Relaxed structures: Sb2STe2

One point defect at a time was put into a sheet of Sb2STe2: S vacancy; Sb vacancy (3-fold site); Sb vacancy (6-fold site). The perfect cell has 35 atoms. Its lattice was held, and the atoms relaxed.

A neutral S vacancy in a sheet of Sb2STe2, 35-atom cell, relaxed in PBEsol (VASP):
34
Lattice="-10.2866 3.5634 0 2.0573 -10.6902 0 0 0 20.1439" pbc="T T F"
Te -0.014 -9.525 6.51
Te -6.146 -5.939 6.51
Te -2.068 -5.941 6.523
Te -8.242 -2.353 6.51
Te -4.111 -2.365 6.523
Te 0.007 -2.384 6.523
Te -6.172 1.188 6.553
Sb -8.229 -4.751 8.199
Sb -2.084 -8.29 8.331
Sb -0.003 -4.775 8.28
Sb -4.134 -4.736 8.28
Sb -6.137 -1.177 8.331
Sb -2.035 -1.179 8.28
Sb -8.238 2.34 8.331
Te -8.226 -7.098 10.321
Te -4.122 -7.107 10.333
Te 0.023 -7.144 10.321
Te -6.198 -3.575 10.321
Te -8.243 -0.017 10.333
Te -4.093 -0.003 10.333
Te -2.057 -3.563 10.366
Sb -1.978 -5.962 12.333
Sb -4.174 -2.432 12.333
Sb -0.019 -2.296 12.333
Sb -6.172 1.188 12.326
Sb -0.003 -9.52 12.394
Sb -6.155 -5.933 12.394
Sb -8.243 -2.364 12.394
S -2.029 -8.395 13.588
S -4.144 -4.755 13.583
S 0.018 -4.775 13.583
S -6.256 -1.172 13.588
S -2.046 -1.16 13.583
S -8.174 2.441 13.588

A neutral Sb vacancy (3-fold site) in a sheet of Sb2STe2, 35-atom cell, spin-polarized, relaxed in PBEsol (VASP):
34
Lattice="-10.2866 3.5634 0 2.0573 -10.6902 0 0 0 20.1439" pbc="T T F"
Te -0.011 -9.465 6.513
Te -6.172 -5.939 6.544
Te -2.092 -5.926 6.462
Te -8.223 -2.412 6.462
Te -4.077 -2.384 6.513
Te 0.029 -2.352 6.462
Te -6.198 1.16 6.513
Sb 0 -4.751 8.198
Sb -2.193 -8.3 8.275
Sb -4.099 -4.782 8.316
Sb -8.211 -4.723 8.316
Sb -6.117 -1.312 8.275
Sb -1.977 -1.078 8.275
Sb -8.263 2.378 8.316
Te -4.115 0 10.128
Te -8.2 -7.085 10.237
Te -4.165 -7.122 10.237
Te -0.038 -7.089 10.223
Te -6.151 -3.609 10.237
Te -2.006 -3.55 10.223
Te -8.243 -0.052 10.223
Sb -2.18 -5.642 12.354
Sb -8.425 -2.63 12.354
Sb 0.318 -2.418 12.354
Sb -0.195 -9.439 12.455
Sb -3.963 -2.238 12.455
Sb -6.129 0.988 12.455
S 0 -4.751 13.511
S -2.214 -8.467 13.683
S -5.961 -1.247 13.683
S -2.111 -0.976 13.683
S 1.49 -8.173 13.785
S -3.708 -4.331 13.785
S -8.069 1.814 13.785

A neutral Sb vacancy (6-fold site) in a sheet of Sb2STe2, 35-atom cell, spin-polarized, relaxed in PBEsol (VASP):
34
Lattice="-10.2866 3.5634 0 2.0573 -10.6902 0 0 0 20.1439" pbc="T T F"
Te -2.064 -5.95 6.518
Te -4.12 -2.365 6.518
Te 0.012 -2.376 6.518
Te -6.172 1.188 6.46
Te 0.38 -9.303 6.803
Te -6.534 -5.709 6.803
Te -8.247 -2.804 6.803
Sb -2.048 -8.336 8.248
Sb -6.195 -1.185 8.248
Sb -8.216 2.394 8.248
Sb -0.014 -4.842 8.271
Sb -4.186 -4.694 8.271
Sb -1.972 -1.155 8.271
Te 0.044 -7.167 10.235
Te -8.216 -7.069 10.235
Te -6.229 -3.581 10.235
Te -4.138 -7.115 10.258
Te -2.057 -3.563 10.325
Te -8.228 -0.026 10.258
Te -4.093 0.014 10.258
Sb -1.794 -6.105 12.238
Sb -4.39 -2.52 12.238
Sb 0.012 -2.065 12.238
Sb -6.172 1.188 12.249
Sb 0.061 -9.543 12.403
Sb -6.168 -5.866 12.403
Sb -8.295 -2.409 12.403
S -1.97 -8.432 13.57
S -6.317 -1.205 13.57
S -8.172 2.51 13.57
S 0.036 -5.074 13.666
S -8.229 -4.751 13.695
S -4.413 -4.621 13.666
S -1.796 -0.995 13.666
